Tetragonal V10CoBiSb4 from first principles

The starting structure is that of Ti10FeSb5 (I422), with Fe replaced by Co, Ti replaced by V, and the Sb on one of its sites replaced by Bi.

Method
VASP relaxed the atoms and the lattice in PBE, with PBE PAW potentials (V_pv, Co, Sb, Bi), a 520 eV cutoff, Gaussian smearing of 0.1 eV and 6×6×6 k-points along the computed cell's own vectors. The spins are collinear and spin–orbit coupling is left out, so no moment has an orbital part. An atom's moment is the part within a sphere round it, so the atoms' moments needn't add up to the cell's.

Computing times, on virtual CPUs of a shared server
Method | k-points | Work | Runs | Total CPU time
PBE (VASP) | 6×6×6 | 1 cell of 16 atoms, relaxed | 6 | 16 h
A total includes any relaxation, mostly from another method's geometry, and further runs for band edges, spin states, other properties or references, whose cells and meshes can differ.

The PBE formation energy is against the pure elements, each relaxed by the same method, and has no fitted corrections. In a test on known compounds, such values lay typically 0.05 eV per atom from measured enthalpies, and over 0.18 in one case of ten.

Structure
The crystal is tetragonal, I422 (No. 97), with a = 10.113 Å, c = 5.049 Å. These and the sites are of the conventional cell, and the computed one has 16 atoms.

Element | Site | Position | Spin moment in PBE (μB)
V | 16k | 0.2263, 0.0712, 0.2856 | 0.01
V | 4c | 0, 1/2, 0 | −0.01
Co | 2b | 0, 0, 1/2 | 0.29
Sb | 8j | 0.1677, 0.3323, 1/4 | 0.00
Bi | 2a | 0, 0, 0 | 0.00

Results
Net spin moment of the 16-atom cell: PBE gives 0.39 μB
Formation energy: PBE gives 0.029 eV/atom
Volume: PBE gives 16.14 Å³ per atom

In PBE the state given has parallel spins, and no gap or one of under 0.1 eV. Its spins started with sizes of 2.5 μB on V and 2.5 μB on Co. The crystal was first relaxed from a start with parallel spins, and two other patterns of signs were then tried at that geometry. Both ended with much the same moments as the first. An order that wasn't tried may lie lower. The relaxation kept the symmetry of the atoms and their starting spins. Any distortions of under 0.02 Å were then averaged out.

As the formation energy is positive, the crystal is unstable against its elements in this method.